Relaxed structures: MgZnGa4O8

One point defect at a time was put into MgZnGa4O8: Zn-on-Mg antisite; Ga-on-Mg antisite; Ga vacancy (6-fold site). The perfect cell has 56 atoms. Its lattice was held, and the atoms relaxed.

MgZnGa4O8 (R3m), relaxed in r2SCAN+D4:
{"group": "R3m", "cell": {"a": 5.867, "c": 14.285}, "sites": [["Ga", "3a", 0, 0, 0.1201], ["Ga", "9b", 0.1699, 0.3398, 0.3324], ["Mg", "3a", 0, 0, 0.5011], ["O", "3a", 0, 0, 0.2549], ["O", "3a", 0, 0, 0.7417], ["O", "9b", 0.0259, 0.513, 0.2574], ["O", "9b", 0.1753, 0.3507, 0.0778], ["Zn", "3a", 0, 0, 0.8794]]}

A neutral Zn-on-Mg antisite in MgZnGa4O8 (R3m), 56-atom cell, relaxed in r2SCAN:
{"group": "R3m", "cell": {"a": 11.757, "c": 14.34}, "sites": [["Ga", "3a", 0, 0, 0.88], ["Ga", "9b", 0.0006, 0.5003, 0.8797], ["Ga", "9b", 0.085, 0.17, 0.6678], ["Ga", "9b", 0.1636, 0.0818, 0.3338], ["Ga", "18c", 0.0849, 0.415, 0.6677], ["Mg", "9b", 0, 0.5, 0.4988], ["O", "3a", 0, 0, 0.2581], ["O", "3a", 0, 0, 0.7453], ["O", "9b", 0.0001, 0.5001, 0.2585], ["O", "9b", 0.0776, 0.1552, 0.4077], ["O", "9b", 0.0877, 0.1753, 0.9223], ["O", "9b", 0.1595, 0.0798, 0.5905], ["O", "9b", 0.1667, 0.3335, 0.0784], ["O", "9b", 0.1796, 0.0898, 0.0758], ["O", "18c", 0.0132, 0.2568, 0.7427], ["O", "18c", 0.0877, 0.4121, 0.922], ["Zn", "3a", 0, 0, 0.1204], ["Zn", "3a", 0, 0, 0.4987], ["Zn", "9b", 0.1671, 0.3341, 0.4543]]}

A neutral Zn-on-Mg antisite in MgZnGa4O8 (R3m), 56-atom cell, relaxed in PBEsol:
{"group": "R3m", "cell": {"a": 11.781, "c": 14.356}, "sites": [["Ga", "3a", 0, 0, 0.8803], ["Ga", "9b", 0.0005, 0.5003, 0.88], ["Ga", "9b", 0.085, 0.17, 0.6678], ["Ga", "9b", 0.1636, 0.0818, 0.3339], ["Ga", "18c", 0.085, 0.415, 0.6677], ["Mg", "9b", 0, 0.5, 0.4988], ["O", "3a", 0, 0, 0.2578], ["O", "3a", 0, 0, 0.7453], ["O", "9b", 0, 0.5, 0.2581], ["O", "9b", 0.0777, 0.1553, 0.4081], ["O", "9b", 0.0878, 0.1755, 0.9222], ["O", "9b", 0.1591, 0.0796, 0.5903], ["O", "9b", 0.1667, 0.3334, 0.0784], ["O", "9b", 0.1794, 0.0897, 0.076], ["O", "18c", 0.0129, 0.2566, 0.7429], ["O", "18c", 0.0878, 0.4121, 0.922], ["Zn", "3a", 0, 0, 0.1202], ["Zn", "3a", 0, 0, 0.4987], ["Zn", "9b", 0.1671, 0.3342, 0.454]]}

A neutral Zn-on-Mg antisite in MgZnGa4O8 (R3m), 56-atom cell, relaxed in r2SCAN+D4:
{"group": "R3m", "cell": {"a": 11.733, "c": 14.285}, "sites": [["Ga", "3a", 0, 0, 0.88], ["Ga", "9b", 0.0006, 0.5003, 0.8797], ["Ga", "9b", 0.085, 0.1699, 0.6678], ["Ga", "9b", 0.1637, 0.0818, 0.3338], ["Ga", "18c", 0.0849, 0.415, 0.6676], ["Mg", "9b", 0, 0.5, 0.4989], ["O", "3a", 0, 0, 0.258], ["O", "3a", 0, 0, 0.7453], ["O", "9b", 0.0001, 0.5001, 0.2584], ["O", "9b", 0.0776, 0.1553, 0.4078], ["O", "9b", 0.0877, 0.1753, 0.9222], ["O", "9b", 0.1596, 0.0798, 0.5905], ["O", "9b", 0.1667, 0.3335, 0.0784], ["O", "9b", 0.1796, 0.0898, 0.0759], ["O", "18c", 0.0132, 0.2568, 0.7429], ["O", "18c", 0.0877, 0.4121, 0.9219], ["Zn", "3a", 0, 0, 0.1204], ["Zn", "3a", 0, 0, 0.4987], ["Zn", "9b", 0.1671, 0.3341, 0.4543]]}

A neutral Ga-on-Mg antisite in MgZnGa4O8 (R3m), 56-atom cell, relaxed in r2SCAN:
{"group": "R3m", "cell": {"a": 11.757, "c": 14.34}, "sites": [["Ga", "3a", 0, 0, 0.4983], ["Ga", "3a", 0, 0, 0.8797], ["Ga", "9b", 0.0004, 0.5002, 0.8777], ["Ga", "9b", 0.0851, 0.1701, 0.6691], ["Ga", "9b", 0.165, 0.0825, 0.3326], ["Ga", "18c", 0.0852, 0.4155, 0.6675], ["Mg", "9b", 0.0002, 0.5001, 0.499], ["O", "3a", 0, 0, 0.2599], ["O", "3a", 0, 0, 0.7437], ["O", "9b", 0.0009, 0.5005, 0.2592], ["O", "9b", 0.0751, 0.1502, 0.413], ["O", "9b", 0.0879, 0.1757, 0.9221], ["O", "9b", 0.1541, 0.077, 0.5856], ["O", "9b", 0.1672, 0.3343, 0.0768], ["O", "9b", 0.1799, 0.09, 0.0764], ["O", "18c", 0.0121, 0.256, 0.7424], ["O", "18c", 0.0877, 0.4131, 0.9227], ["Zn", "3a", 0, 0, 0.1208], ["Zn", "9b", 0.167, 0.3341, 0.4557]]}

A neutral Ga-on-Mg antisite in MgZnGa4O8 (R3m), 56-atom cell, relaxed in PBEsol:
{"group": "R3m", "cell": {"a": 11.781, "c": 14.356}, "sites": [["Ga", "3a", 0, 0, 0.4983], ["Ga", "3a", 0, 0, 0.8801], ["Ga", "9b", 0.0004, 0.5002, 0.8779], ["Ga", "9b", 0.085, 0.1701, 0.6691], ["Ga", "9b", 0.165, 0.0825, 0.3326], ["Ga", "18c", 0.0852, 0.4155, 0.6675], ["Mg", "9b", 0.0002, 0.5001, 0.499], ["O", "3a", 0, 0, 0.2594], ["O", "3a", 0, 0, 0.7439], ["O", "9b", 0.0009, 0.5005, 0.2589], ["O", "9b", 0.0753, 0.1506, 0.4131], ["O", "9b", 0.088, 0.1759, 0.9221], ["O", "9b", 0.154, 0.077, 0.5857], ["O", "9b", 0.1672, 0.3343, 0.0768], ["O", "9b", 0.1797, 0.0898, 0.0766], ["O", "18c", 0.0118, 0.2559, 0.7426], ["O", "18c", 0.0878, 0.413, 0.9226], ["Zn", "3a", 0, 0, 0.1203], ["Zn", "9b", 0.1671, 0.3341, 0.4555]]}

A neutral Ga-on-Mg antisite in MgZnGa4O8 (R3m), 56-atom cell, relaxed in r2SCAN+D4:
{"group": "R3m", "cell": {"a": 11.733, "c": 14.285}, "sites": [["Ga", "3a", 0, 0, 0.4984], ["Ga", "3a", 0, 0, 0.8797], ["Ga", "9b", 0.0004, 0.5002, 0.8777], ["Ga", "9b", 0.0851, 0.1701, 0.6692], ["Ga", "9b", 0.1651, 0.0825, 0.3325], ["Ga", "18c", 0.0852, 0.4155, 0.6675], ["Mg", "9b", 0.0002, 0.5001, 0.499], ["O", "3a", 0, 0, 0.2597], ["O", "3a", 0, 0, 0.7438], ["O", "9b", 0.0009, 0.5005, 0.2591], ["O", "9b", 0.0752, 0.1503, 0.413], ["O", "9b", 0.0879, 0.1757, 0.922], ["O", "9b", 0.1541, 0.0771, 0.5857], ["O", "9b", 0.1672, 0.3343, 0.0768], ["O", "9b", 0.1799, 0.09, 0.0765], ["O", "18c", 0.012, 0.256, 0.7426], ["O", "18c", 0.0877, 0.4131, 0.9226], ["Zn", "3a", 0, 0, 0.1207], ["Zn", "9b", 0.167, 0.334, 0.4556]]}

A neutral Ga vacancy (6-fold site) in MgZnGa4O8 (R3m), 56-atom cell, spin-polarized, relaxed in r2SCAN:
55
Lattice="0 6.7878 4.7799 -5.8784 -3.3939 4.7799 5.8784 -3.3939 4.7799" pbc="T T T"
Zn 0.024 0.014 1.688
Mg -2.847 -1.644 2.456
O 0.097 0.056 3.622
O -4.31 -2.488 3.671
O 1.545 -2.518 3.651
O 4.34 -2.505 3.663
O 2.938 -0.104 3.671
O -1.408 2.597 3.651
O 1.379 2.597 3.671
O 0.001 5.011 3.663
Ga 1.419 -0.845 4.735
Ga -0.023 1.651 4.735
Ga -2.863 -3.339 4.838
Ga -4.323 -0.81 4.838
O 1.306 0.754 5.849
O 0.122 -1.657 5.943
O 2.922 -1.688 5.88
O -1.374 0.934 5.943
O -0.001 3.374 5.88
O -3.053 -1.763 5.981
Zn 2.902 1.676 6.499
Zn 0.012 -3.48 6.553
Zn -3.007 1.75 6.553
Mg -0.054 -0.031 7.136
Ga -2.963 -1.711 7.825
Ga 2.912 -1.68 7.819
Ga 0.001 3.362 7.819
O 2.831 -3.402 8.394
O -1.411 -0.815 8.443
O 1.367 -0.785 8.433
O 0.003 1.576 8.433
O -1.531 4.153 8.394
O -0.004 -3.388 8.502
O -2.937 1.69 8.502
O 2.937 1.696 8.479
Ga -1.435 -4.229 9.57
Ga -0.015 -1.727 9.569
Ga -4.38 0.872 9.57
Ga -1.503 0.851 9.569
Ga 1.495 0.863 9.576
Ga 4.385 0.864 9.566
Ga 2.941 3.366 9.566
O -0.005 -4.94 10.643
O -1.374 -2.607 10.648
O -2.945 0.113 10.648
O -4.281 2.465 10.643
O 4.32 2.494 10.63
O 1.338 -2.578 10.674
O 0.004 0.002 10.687
O 2.945 0.157 10.651
O -1.563 2.448 10.674
O 1.608 2.472 10.651
Mg -0.015 -3.383 11.931
Mg -2.937 1.678 11.931
Ga 0.031 0.018 12.629

A neutral Ga vacancy (6-fold site) in MgZnGa4O8 (R3m), 56-atom cell, spin-polarized, relaxed in PBEsol:
55
Lattice="0 6.8016 4.7853 -5.8904 -3.4008 4.7853 5.8904 -3.4008 4.7853" pbc="T T T"
Zn 0.029 0.017 1.697
Mg -2.853 -1.647 2.459
O 1.551 -2.533 3.648
O 0.114 0.066 3.618
O -1.419 2.61 3.648
O -4.315 -2.491 3.676
O 4.351 -2.511 3.666
O 2.947 -0.111 3.681
O 1.377 2.607 3.681
O 0.001 5.024 3.666
Ga 1.391 -0.859 4.746
Ga -0.048 1.634 4.746
Ga -2.868 -3.347 4.843
Ga -4.333 -0.811 4.843
O 0.128 -1.653 5.949
O 2.944 -1.696 5.885
O 1.323 0.764 5.865
O -1.367 0.938 5.949
O 0.004 3.398 5.885
O -3.07 -1.772 5.992
Zn 0.015 -3.444 6.542
Zn -2.975 1.735 6.542
Zn 2.909 1.679 6.502
Mg -0.074 -0.043 7.125
Ga -2.982 -1.722 7.848
Ga 2.91 -1.679 7.825
Ga 0.001 3.36 7.825
O 2.819 -3.412 8.391
O 1.366 -0.782 8.449
O 0.006 1.573 8.449
O -1.545 4.147 8.391
O -0.007 -3.394 8.507
O -1.42 -0.82 8.459
O -2.943 1.691 8.507
O 2.944 1.7 8.484
Ga -1.446 -4.237 9.581
Ga -0.013 -1.726 9.578
Ga -4.393 0.866 9.581
Ga -1.501 0.852 9.578
Ga 1.495 0.863 9.582
Ga 4.398 0.866 9.578
Ga 2.949 3.376 9.578
O 4.332 2.501 10.648
O -0.001 -4.949 10.654
O -1.376 -2.608 10.667
O 1.349 -2.576 10.692
O 0.003 0.002 10.701
O -2.946 0.112 10.667
O 2.948 0.154 10.668
O -4.286 2.474 10.654
O -1.557 2.456 10.692
O 1.607 2.476 10.668
Mg -0.012 -3.39 11.952
Mg -2.942 1.685 11.952
Ga 0.035 0.02 12.647
